Relaxed structures: InAl4P4Sb

In InAl4P4Sb, a fraction x of the In atoms was replaced by Ga. Every composition used one cell of 20 atoms with 2 of these sites, and the atoms and the lattice relaxed.

InGaAl8P8Sb2 (C2), relaxed in PBEsol (VASP):
{"group": "C2", "cell": {"a": 5.648, "b": 28.094, "c": 5.648, "beta": 90.11}, "sites": [["Al", "2a", 0, 0.0065, 0], ["Al", "2a", 0, 0.1939, 0], ["Al", "2a", 0, 0.6011, 0], ["Al", "2a", 0, 0.7888, 0], ["Al", "2b", 0, 0.0999, 0.5], ["Al", "2b", 0, 0.2887, 0.5], ["Al", "2b", 0, 0.5066, 0.5], ["Al", "2b", 0, 0.6949, 0.5], ["Ga", "2b", 0, 0.91, 0.5], ["In", "2a", 0, 0.4094, 0], ["P", "4c", 0.2384, 0.9601, 0.2617], ["P", "4c", 0.2477, 0.5535, 0.2473], ["P", "4c", 0.2483, 0.2415, 0.7523], ["P", "4c", 0.2498, 0.1475, 0.2518], ["Sb", "4c", 0.2386, 0.8477, 0.7383]]}

GaAl4P4Sb (C2), relaxed in r2SCAN (VASP):
{"group": "C2", "cell": {"a": 5.608, "b": 27.974, "c": 3.965, "beta": 134.99}, "sites": [["Al", "2a", 0, 0.2093, 0], ["Al", "2a", 0, 0.4002, 0], ["Al", "2a", 0, 0.8049, 0], ["Al", "2a", 0, 0.9955, 0], ["Ga", "2a", 0, 0.5906, 0], ["P", "2b", 0, 0.3524, 0.5], ["P", "2b", 0, 0.5428, 0.5], ["P", "2b", 0, 0.7571, 0.5], ["P", "2b", 0, 0.9478, 0.5], ["Sb", "2b", 0, 0.1494, 0.5]]}

GaAl4P4Sb (started in C2), relaxed in PBEsol (VASP):
{"group": "Imm2", "cell": {"a": 3.961, "b": 3.964, "c": 27.924}, "sites": [["Al", "2a", 0, 0, 0.0045], ["Al", "2a", 0, 0, 0.1951], ["Al", "2a", 0, 0, 0.5998], ["Al", "2a", 0, 0, 0.7907], ["Ga", "2a", 0, 0, 0.4095], ["P", "2b", 0, 0.5, 0.1475], ["P", "2b", 0, 0.5, 0.5521], ["P", "2b", 0, 0.5, 0.743], ["P", "2b", 0, 0.5, 0.957], ["Sb", "2b", 0, 0.5, 0.3508]]}
